Relaxed structures: BaSr2InO

In BaSr2InO, a fraction x of the Ba atoms was replaced by Ca. Every composition used one cell of 10 atoms with 2 of these sites, and the atoms and the lattice relaxed.

BaSr2InO (P4/mmm), relaxed in PBEsol (our DFT code):
{"group": "P4/mmm", "cell": {"a": 5.132, "c": 5.449}, "sites": [["Ba", "1a", 0, 0, 0], ["In", "1c", 0.5, 0.5, 0], ["O", "1b", 0, 0, 0.5], ["Sr", "2e", 0, 0.5, 0.5]]}

BaSr2InO (P4/mmm), relaxed in LDA (VASP):
{"group": "P4/mmm", "cell": {"a": 5.07, "c": 5.367}, "sites": [["Ba", "1a", 0, 0, 0], ["In", "1c", 0.5, 0.5, 0], ["O", "1b", 0, 0, 0.5], ["Sr", "2e", 0, 0.5, 0.5]]}

BaSr2InO (P4/mmm), relaxed in SCAN+rVV10 (VASP):
{"group": "P4/mmm", "cell": {"a": 5.169, "c": 5.484}, "sites": [["Ba", "1a", 0, 0, 0], ["In", "1c", 0.5, 0.5, 0], ["O", "1b", 0, 0, 0.5], ["Sr", "2e", 0, 0.5, 0.5]]}

BaCaSr4In2O2 (I4/mmm), relaxed in PBEsol (our DFT code):
{"group": "I4/mmm", "cell": {"a": 7.213, "c": 10.383}, "sites": [["Ba", "2b", 0, 0, 0.5], ["Ca", "2a", 0, 0, 0], ["In", "4c", 0, 0.5, 0], ["O", "4e", 0, 0, 0.2343], ["Sr", "8f", 0.25, 0.25, 0.25]]}

BaCaSr4In2O2 (I4/mmm), relaxed in LDA (VASP):
{"group": "I4/mmm", "cell": {"a": 7.135, "c": 10.185}, "sites": [["Ba", "2b", 0, 0, 0.5], ["Ca", "2a", 0, 0, 0], ["In", "4c", 0, 0.5, 0], ["O", "4e", 0, 0, 0.2334], ["Sr", "8f", 0.25, 0.25, 0.25]]}

BaCaSr4In2O2 (I4/mmm), relaxed in SCAN+rVV10 (VASP):
{"group": "I4/mmm", "cell": {"a": 7.279, "c": 10.384}, "sites": [["Ba", "2b", 0, 0, 0.5], ["Ca", "2a", 0, 0, 0], ["In", "4c", 0, 0.5, 0], ["O", "4e", 0, 0, 0.2346], ["Sr", "8f", 0.25, 0.25, 0.25]]}

BaCaSr4In2O2 (I4/mmm), relaxed in HSE06 (our DFT code):
{"group": "I4/mmm", "cell": {"a": 7.273, "c": 10.659}, "sites": [["Ba", "2b", 0, 0, 0.5], ["Ca", "2a", 0, 0, 0], ["In", "4c", 0, 0.5, 0], ["O", "4e", 0, 0, 0.2347], ["Sr", "8f", 0.25, 0.25, 0.25]]}

CaSr2InO (P4/mmm), relaxed in LDA (VASP):
{"group": "P4/mmm", "cell": {"a": 5.185, "c": 4.583}, "sites": [["Ca", "1a", 0, 0, 0], ["In", "1c", 0.5, 0.5, 0], ["O", "1b", 0, 0, 0.5], ["Sr", "2e", 0, 0.5, 0.5]]}
